Relaxed structures: ScIn2AlN4

In ScIn2AlN4, every Al atom was replaced by Ga or Y. Each began in the structure of ScIn2AlN4, and the atoms and the lattice relaxed within its symmetry.

ScIn2AlN4 (C2/m), relaxed in MS0 (VASP):
{"group": "C2/m", "cell": {"a": 10.516, "b": 3.175, "c": 5.508, "beta": 100.01}, "sites": [["Al", "2d", 0, 0.5, 0.5], ["In", "4i", 0.2495, 0, 0.7466], ["N", "4i", 0.1113, 0, 0.3849], ["N", "4i", 0.117, 0.5, 0.8599], ["Sc", "2a", 0, 0, 0]]}

ScIn2AlN4 (C2/m), relaxed in LDA (SIESTA):
{"group": "C2/m", "cell": {"a": 10.411, "b": 3.151, "c": 5.459, "beta": 100.09}, "sites": [["Al", "2d", 0, 0.5, 0.5], ["In", "4i", 0.2497, 0, 0.7477], ["N", "4i", 0.1112, 0, 0.3841], ["N", "4i", 0.1159, 0.5, 0.8613], ["Sc", "2a", 0, 0, 0]]}

ScIn2GaN4 (C2/m), relaxed in MS0 (VASP):
{"group": "C2/m", "cell": {"a": 10.6, "b": 3.206, "c": 5.554, "beta": 99.78}, "sites": [["Ga", "2d", 0, 0.5, 0.5], ["In", "4i", 0.2479, 0, 0.7471], ["N", "4i", 0.1152, 0, 0.383], ["N", "4i", 0.1194, 0.5, 0.8701], ["Sc", "2a", 0, 0, 0]]}

ScIn2YN4 (C2/m), relaxed in MS0 (VASP):
{"group": "C2/m", "cell": {"a": 10.771, "b": 3.344, "c": 5.803, "beta": 100.26}, "sites": [["In", "4i", 0.2487, 0.5, 0.246], ["N", "4i", 0.1205, 0.5, 0.8825], ["N", "4i", 0.1248, 0, 0.3644], ["Sc", "2a", 0, 0, 0], ["Y", "2d", 0, 0.5, 0.5]]}

ScIn2YN4 (C2/m), relaxed in LDA (SIESTA):
{"group": "C2/m", "cell": {"a": 10.614, "b": 3.312, "c": 5.754, "beta": 100.31}, "sites": [["In", "4i", 0.2486, 0.5, 0.2453], ["N", "4i", 0.119, 0.5, 0.8825], ["N", "4i", 0.1238, 0, 0.3632], ["Sc", "2a", 0, 0, 0], ["Y", "2d", 0, 0.5, 0.5]]}
